Relaxed structures: Au2Al2C3

Hydrostatic pressure was applied to Au2Al2C3. The atoms and the lattice relaxed at each pressure.

Au2Al2C3 (R3m), unstable to distortion according to a learned potential, relaxed in PBEsol (Quantum ESPRESSO):
{"group": "R3m", "cell": {"a": 3.411, "c": 27.445}, "sites": [["Al", "3a", 0, 0, 0.2972], ["Al", "3a", 0, 0, 0.8926], ["Au", "3a", 0, 0, 0.1374], ["Au", "3a", 0, 0, 0.7031], ["C", "3a", 0, 0, 0.2191], ["C", "3a", 0, 0, 0.7758], ["C", "3a", 0, 0, 0.9747]]}

Au2Al2C3 (R3m), unstable to distortion according to a learned potential, relaxed in LDA (SIESTA):
{"group": "R3m", "cell": {"a": 3.366, "c": 27.575}, "sites": [["Al", "3a", 0, 0, 0.2965], ["Al", "3a", 0, 0, 0.8916], ["Au", "3a", 0, 0, 0.1388], ["Au", "3a", 0, 0, 0.7024], ["C", "3a", 0, 0, 0.2207], ["C", "3a", 0, 0, 0.7742], ["C", "3a", 0, 0, 0.9759]]}

Au2Al2C3 (R3m), at 1.5 GPa, relaxed in r2SCAN (VASP) (doubtful: two programs disagree under PBEsol):
{"group": "R3m", "cell": {"a": 3.384, "c": 28.032}, "sites": [["Al", "3a", 0, 0, 0.296], ["Al", "3a", 0, 0, 0.8929], ["Au", "3a", 0, 0, 0.1389], ["Au", "3a", 0, 0, 0.7032], ["C", "3a", 0, 0, 0.2207], ["C", "3a", 0, 0, 0.774], ["C", "3a", 0, 0, 0.9742]]}

Au2Al2C3 (R3m), at 1.5 GPa, relaxed in PBEsol (Quantum ESPRESSO) (doubtful: two programs disagree under PBEsol):
{"group": "R3m", "cell": {"a": 3.401, "c": 27.341}, "sites": [["Al", "3a", 0, 0, 0.1074], ["Al", "3a", 0, 0, 0.7029], ["Au", "3a", 0, 0, 0.2971], ["Au", "3a", 0, 0, 0.8625], ["C", "3a", 0, 0, 0.0252], ["C", "3a", 0, 0, 0.2242], ["C", "3a", 0, 0, 0.7808]]}

Au2Al2C3 (R3m), at 1.5 GPa, relaxed in LDA (SIESTA):
{"group": "R3m", "cell": {"a": 3.354, "c": 27.505}, "sites": [["Al", "3a", 0, 0, 0.1084], ["Al", "3a", 0, 0, 0.7037], ["Au", "3a", 0, 0, 0.2977], ["Au", "3a", 0, 0, 0.861], ["C", "3a", 0, 0, 0.024], ["C", "3a", 0, 0, 0.2259], ["C", "3a", 0, 0, 0.7793]]}

Au2Al2C3 (R3m), at 3 GPa, relaxed in r2SCAN (VASP):
{"group": "R3m", "cell": {"a": 3.372, "c": 27.938}, "sites": [["Al", "3a", 0, 0, 0.2959], ["Al", "3a", 0, 0, 0.8929], ["Au", "3a", 0, 0, 0.1391], ["Au", "3a", 0, 0, 0.703], ["C", "3a", 0, 0, 0.2207], ["C", "3a", 0, 0, 0.7739], ["C", "3a", 0, 0, 0.9744]]}

Au2Al2C3 (R3m), at 3 GPa, relaxed in PBEsol (Quantum ESPRESSO):
{"group": "R3m", "cell": {"a": 3.383, "c": 27.348}, "sites": [["Al", "3a", 0, 0, 0.2967], ["Al", "3a", 0, 0, 0.8925], ["Au", "3a", 0, 0, 0.1381], ["Au", "3a", 0, 0, 0.7024], ["C", "3a", 0, 0, 0.2197], ["C", "3a", 0, 0, 0.7751], ["C", "3a", 0, 0, 0.9754]]}

Au2Al2C3 (R3m), at 3 GPa, relaxed in LDA (SIESTA):
{"group": "R3m", "cell": {"a": 3.342, "c": 27.452}, "sites": [["Al", "3a", 0, 0, 0.1085], ["Al", "3a", 0, 0, 0.7038], ["Au", "3a", 0, 0, 0.2979], ["Au", "3a", 0, 0, 0.8608], ["C", "3a", 0, 0, 0.0237], ["C", "3a", 0, 0, 0.2261], ["C", "3a", 0, 0, 0.7792]]}

Au2Al2C3 (R3m), at 4.5 GPa, relaxed in r2SCAN (VASP):
{"group": "R3m", "cell": {"a": 3.361, "c": 27.859}, "sites": [["Al", "3a", 0, 0, 0.1071], ["Al", "3a", 0, 0, 0.7042], ["Au", "3a", 0, 0, 0.2972], ["Au", "3a", 0, 0, 0.8607], ["C", "3a", 0, 0, 0.0254], ["C", "3a", 0, 0, 0.2263], ["C", "3a", 0, 0, 0.7792]]}

Au2Al2C3 (R3m), at 4.5 GPa, relaxed in PBEsol (Quantum ESPRESSO):
{"group": "R3m", "cell": {"a": 3.369, "c": 27.304}, "sites": [["Al", "3a", 0, 0, 0.1076], ["Al", "3a", 0, 0, 0.7035], ["Au", "3a", 0, 0, 0.2978], ["Au", "3a", 0, 0, 0.8616], ["C", "3a", 0, 0, 0.0242], ["C", "3a", 0, 0, 0.2253], ["C", "3a", 0, 0, 0.78]]}

Au2Al2C3 (R3m), at 4.5 GPa, relaxed in LDA (SIESTA):
{"group": "R3m", "cell": {"a": 3.331, "c": 27.39}, "sites": [["Al", "3a", 0, 0, 0.1085], ["Al", "3a", 0, 0, 0.704], ["Au", "3a", 0, 0, 0.298], ["Au", "3a", 0, 0, 0.8606], ["C", "3a", 0, 0, 0.0236], ["C", "3a", 0, 0, 0.2262], ["C", "3a", 0, 0, 0.7791]]}
